Relaxed structures: NiAl

In NiAl, a fraction x of the Al atoms was replaced by Ge. Every composition used one cell of 8 atoms with 4 of these sites, and the atoms and the lattice relaxed.

Ni4Al3Ge (Im-3m), relaxed in PBEsol (our DFT code):
{"group": "Im-3m", "cell": {"a": 5.733}, "sites": [["Al", "6b", 0, 0, 0.5], ["Ge", "2a", 0, 0, 0], ["Ni", "8c", 0.25, 0.25, 0.25]]}

Ni4Al3Ge (Im-3m), relaxed in LDA (VASP):
{"group": "Im-3m", "cell": {"a": 5.687}, "sites": [["Al", "6b", 0, 0, 0.5], ["Ge", "2a", 0, 0, 0], ["Ni", "8c", 0.25, 0.25, 0.25]]}

Ni4Al3Ge (Im-3m), relaxed in r2SCAN+rVV10 (our DFT code):
{"group": "Im-3m", "cell": {"a": 5.723}, "sites": [["Al", "6b", 0, 0, 0.5], ["Ge", "2a", 0, 0, 0], ["Ni", "8c", 0.25, 0.25, 0.25]]}

Ni4Al3Ge (Im-3m), relaxed in HSE06 (our DFT code):
{"group": "Im-3m", "cell": {"a": 5.736}, "sites": [["Al", "6b", 0, 0, 0.5], ["Ge", "2a", 0, 0, 0], ["Ni", "8c", 0.25, 0.25, 0.25]]}

Ni2AlGe (P4/mmm), relaxed in r2SCAN (our DFT code):
{"group": "P4/mmm", "cell": {"a": 3.968, "c": 3.025}, "sites": [["Al", "1d", 0.5, 0.5, 0.5], ["Ge", "1b", 0, 0, 0.5], ["Ni", "2f", 0, 0.5, 0]]}

Ni2AlGe (P4/mmm), relaxed in PBEsol (our DFT code):
{"group": "P4/mmm", "cell": {"a": 3.987, "c": 2.991}, "sites": [["Al", "1d", 0.5, 0.5, 0.5], ["Ge", "1b", 0, 0, 0.5], ["Ni", "2f", 0, 0.5, 0]]}

Ni2AlGe (P4/mmm), relaxed in LDA (VASP):
{"group": "P4/mmm", "cell": {"a": 3.965, "c": 2.958}, "sites": [["Al", "1d", 0.5, 0.5, 0.5], ["Ge", "1b", 0, 0, 0.5], ["Ni", "2f", 0, 0.5, 0]]}

Ni2AlGe (P4/mmm), relaxed in r2SCAN+rVV10 (our DFT code):
{"group": "P4/mmm", "cell": {"a": 3.963, "c": 3.01}, "sites": [["Al", "1d", 0.5, 0.5, 0.5], ["Ge", "1b", 0, 0, 0.5], ["Ni", "2f", 0, 0.5, 0]]}

Ni2AlGe (P4/mmm), relaxed in r2SCAN-L (VASP):
{"group": "P4/mmm", "cell": {"a": 3.97, "c": 3.067}, "sites": [["Al", "1d", 0.5, 0.5, 0.5], ["Ge", "1b", 0, 0, 0.5], ["Ni", "2f", 0, 0.5, 0]]}

Ni2AlGe (P4/mmm), relaxed in HISS (our DFT code):
{"group": "P4/mmm", "cell": {"a": 3.964, "c": 2.971}, "sites": [["Al", "1d", 0.5, 0.5, 0.5], ["Ge", "1b", 0, 0, 0.5], ["Ni", "2f", 0, 0.5, 0]]}

Ni2AlGe (P4/mmm), relaxed in HSE06 (our DFT code):
{"group": "P4/mmm", "cell": {"a": 3.985, "c": 2.991}, "sites": [["Al", "1d", 0.5, 0.5, 0.5], ["Ge", "1b", 0, 0, 0.5], ["Ni", "2f", 0, 0.5, 0]]}

Ni2AlGe (P4/mmm), relaxed in WC (SIESTA):
{"group": "P4/mmm", "cell": {"a": 3.979, "c": 3.058}, "sites": [["Al", "1d", 0.5, 0.5, 0.5], ["Ge", "1b", 0, 0, 0.5], ["Ni", "2f", 0, 0.5, 0]]}

Ni4AlGe3 (Im-3m), relaxed in PBEsol (our DFT code):
{"group": "Im-3m", "cell": {"a": 5.804}, "sites": [["Al", "2a", 0, 0, 0], ["Ge", "6b", 0, 0, 0.5], ["Ni", "8c", 0.25, 0.25, 0.25]]}

Ni4AlGe3 (Im-3m), relaxed in LDA (VASP):
{"group": "Im-3m", "cell": {"a": 5.765}, "sites": [["Al", "2a", 0, 0, 0], ["Ge", "6b", 0, 0, 0.5], ["Ni", "8c", 0.25, 0.25, 0.25]]}

Ni4AlGe3 (Im-3m), relaxed in r2SCAN+rVV10 (our DFT code):
{"group": "Im-3m", "cell": {"a": 5.79}, "sites": [["Al", "2a", 0, 0, 0], ["Ge", "6b", 0, 0, 0.5], ["Ni", "8c", 0.25, 0.25, 0.25]]}

Ni4AlGe3 (Im-3m), relaxed in HSE06 (our DFT code):
{"group": "Im-3m", "cell": {"a": 5.796}, "sites": [["Al", "2a", 0, 0, 0], ["Ge", "6b", 0, 0, 0.5], ["Ni", "8c", 0.25, 0.25, 0.25]]}

NiGe (Pm-3m), relaxed in r2SCAN (our DFT code):
{"group": "Pm-3m", "cell": {"a": 2.936}, "sites": [["Ge", "1b", 0.5, 0.5, 0.5], ["Ni", "1a", 0, 0, 0]]}

NiGe (Pm-3m), relaxed in LDA (VASP):
{"group": "Pm-3m", "cell": {"a": 2.91}, "sites": [["Ge", "1b", 0.5, 0.5, 0.5], ["Ni", "1a", 0, 0, 0]]}

NiGe (Pm-3m), relaxed in r2SCAN+rVV10 (our DFT code):
{"group": "Pm-3m", "cell": {"a": 2.925}, "sites": [["Ge", "1b", 0.5, 0.5, 0.5], ["Ni", "1a", 0, 0, 0]]}

NiGe (Pm-3m), relaxed in r2SCAN-L (VASP):
{"group": "Pm-3m", "cell": {"a": 2.959}, "sites": [["Ge", "1b", 0.5, 0.5, 0.5], ["Ni", "1a", 0, 0, 0]]}

NiGe (Pm-3m), relaxed in HSE06 (our DFT code):
{"group": "Pm-3m", "cell": {"a": 2.929}, "sites": [["Ge", "1b", 0.5, 0.5, 0.5], ["Ni", "1a", 0, 0, 0]]}
